Tetragonal HfTiMoCu from first principles

The starting structure is a calculated one from the Alexandria database (agm005210086).

Method
Our DFT code relaxed the cell in r2SCAN, with our DFT code's soft PAW datasets, plane waves to 500 eV, Gaussian smearing of 0.1 eV. That geometry also served for the hybrid HSE06 (our DFT code). A copy was also relaxed with PBEsol (our DFT code) and the machine-learned potential MACE-MPA-0.

Computing times, on virtual CPUs of a shared AMD EPYC server
Method | k-points | One run
r2SCAN (our DFT code) | 12×12×6 | 60 s on 1 CPU
r2SCAN (VASP) | 12×12×6 | not given
PBEsol (our DFT code) | 12×12×6 | 41 s on 1 CPU
r2SCAN+SOC (our DFT code) | 12×12×6 | 2.5 min on 1 CPU
mTASK (VASP) | 12×12×6 | not given
HSE06 (our DFT code) | 11×11×6 | 51 s on 6 CPUs
MACE-MPA-0 | n/a | under 1 s on 1 CPU
One run is the wall time to compute the 4-atom cell from scratch, at fixed geometry with those k-points, plus any analysis of its bands, orbitals and charges, which differs between methods.

The Fermi velocity is from interpolated bands, which at times puts it 10 to 20% too low. HSE06 tends to make a metal's bands too wide and its moments too large, so a GGA is often nearer to measurement. The density of states is a broadened average over interpolated bands, and can be 20% or more from the value at the Fermi level itself.

Structure
data_HfTiMoCu
_symmetry_space_group_name_H-M 'P4mm'
_symmetry_Int_Tables_number 99
_cell_length_a 3.252
_cell_length_b 3.252
_cell_length_c 6.171
_cell_angle_alpha 90
_cell_angle_beta 90
_cell_angle_gamma 90
loop_
_atom_site_label
_atom_site_fract_x
_atom_site_fract_y
_atom_site_fract_z
Ti1 0 0 0.5103
Cu1 0.5 0.5 0.2637
Mo1 0.5 0.5 0.7374
Hf1 0 0 0.0011

Properties
Property | r2SCAN | HSE06 | PBEsol | MACE-MPA-0
Formation energy (eV/atom) | −0.119 | n/a | −0.129 | −0.139
Volume per atom (Å³) | 16.32 | n/a | 15.92 | 16.55
Bulk modulus (GPa) | n/a | n/a | 152 | 127
Density of states at E_F (states/eV per atom) | 0.87 | 0.72 | 0.89 | n/a
Shear modulus (GPa) | n/a | n/a | 52 | 51
Debye temperature from elasticity (K) | n/a | n/a | 303 | 300
Highest phonon at Γ (cm⁻¹) | n/a | n/a | 277 | 214
Mean Fermi velocity (10⁵ m/s) | 3.7 | 4.4 | 3.5 | n/a

It has no band gap in r2SCAN. It has none in HSE06 either.

Stability
At 0 K, PBEsol finds no imaginary vibration at the zone centre.